Crystal record: CdHg2ZnTe4 (Cm)

The starting structure is that of ZnTe (P6_3mc), with 1/2 of the Zn replaced by Hg and 1/4 of the Zn replaced by Cd in one ordered arrangement.

How was it computed?
r2SCAN: meta-GGA DFT (VASP), gave the structure
HSE03: hybrid DFT (VASP), at the r2SCAN geometry
PBEsol: plane-wave DFT (VASP), relaxed for itself

Computing times, on virtual CPUs of a shared Intel Xeon server
Method | k-points | One run
r2SCAN (VASP) | 6×6×6 | not given
r2SCAN (GPAW) | 6×6×6 | 9.1 min on 8 CPUs
PBEsol (VASP) | 6×6×6 | not given
LAK (VASP) | 6×6×6 | not given
HSE03 (VASP) | 3×3×3 | not given
One run is the wall time to compute the 8-atom cell from scratch, at fixed geometry with those k-points, plus any analysis of its bands, orbitals and charges, which differs between methods.

Spin-orbit coupling is left out of the properties listed below, though the crystal holds Hg and Te.

Where are the atoms?
Monoclinic, Cm (No. 8), with a = 16.945 Å, b = 4.551 Å, c = 7.883 Å, β = 117.7°
Zn 2a (0.2503, 0, 0.914)
Cd 2a (0.5042, 0, 0.836)
Te 2a (0.8038, 0, 0.124), 2a (0.0719, 0, 0.735), 2a (0.3148, 0, 0.663), 2a (0.5622, 0, 0.232)
Hg 2a (0.9922, 0, 0.326), 2a (0.7506, 0, 0.421)

Zn has 4 Te at 2.67 to 2.71 Å; Cd has 4 Te at 2.81 to 2.85 Å; Hg has 4 Te at 2.82 to 2.87 Å.

What is known of its stability?
At 0 K, the machine-learned potential MACE-MPA-0 finds no imaginary vibration in a supercell of 64 atoms.

What does the calculation predict?
Property | Method and value
Band gap (eV) | r2SCAN gives 0.34, HSE03 gives 0.53, PBEsol gives 0.00
Formation energy (eV/atom) | r2SCAN gives −0.360, PBEsol gives −0.248
Volume per atom (Å³) | r2SCAN gives 33.65, PBEsol gives 32.77
Harmonic-mean electron mass (m_e) | r2SCAN gives 0.037
Harmonic-mean hole mass (m_e) | r2SCAN gives 0.10

In r2SCAN the gap is direct; the valence edge is mainly Te p; the conduction edge is mainly Hg s and Te s. In GPAW, r2SCAN gives a band gap of 0.44 eV.